Tetragonal Pd9Sn2Bi from first principles

The starting structure is a calculated one from the Alexandria database (agm005856838).

How was it computed?
Structure relaxed by r2SCAN in our DFT code. Relaxed separately: PBEsol (our DFT code), the machine-learned potential PET-OMAD-S and the hybrid HSE06 (our DFT code).

Computing times, on virtual CPUs of a shared AMD EPYC server
Method | k-points | One run
r2SCAN (our DFT code) | 8×8×3 | 88 s on 1 CPU
r2SCAN (VASP) | 8×8×3 | not given
PBEsol (our DFT code) | 8×8×3 | 53 s on 1 CPU
TM (VASP) | 8×8×3 | not given
MS2 (VASP) | 8×8×3 | not given
HSE06 (our DFT code) | 8×8×3 | 2.3 min on 8 CPUs
PET-OMAD-S | n/a | under 1 s on 1 CPU
PBEsol+DMFT (w2dynamics) | 8×8×4 | not given
One run is the wall time to compute the 12-atom cell from scratch, at fixed geometry with those k-points, plus any analysis of its bands, orbitals and charges, which differs between methods. DMFT's k-points and times are for primitive cells, which can have fewer atoms, and one run covers its bands and all the iterations of its loop.

HSE06 tends to make a metal's bands too wide and its moments too large, so a GGA is often nearer to measurement. The density of states is a broadened average over interpolated bands, and can be 20% or more from the value at the Fermi level itself.

Where are the atoms?
The crystal is tetragonal (P4/mmm). Its primitive cell in POSCAR format:
Pd9Sn2Bi
1.0
4.0388 0 0
0 4.0388 0
0 0 12.0786
Pd Sn Bi
9 2 1
Direct
0 0 0
0 0.5 0.5
0.5 0 0.5
0 0 0.3355
0 0 0.6645
0 0.5 0.1734
0 0.5 0.8266
0.5 0 0.1734
0.5 0 0.8266
0.5 0.5 0.3374
0.5 0.5 0.6626
0.5 0.5 0

What does the calculation predict?
Property | r2SCAN | PBEsol | PET-OMAD-S | HSE06
Formation energy (eV/atom) | −0.415 | −0.447 | −0.448 | −0.598
Bulk modulus (GPa) | n/a | 169 | 154 | 154
Density of states within 0.4 eV of E_F (states/eV per atom) | 0.34 | 0.34 | n/a | 0.27
Shear modulus (GPa) | n/a | 61 | 52 | 55

What is known of its stability?
At 0 K, PBEsol finds no imaginary vibration at the zone centre.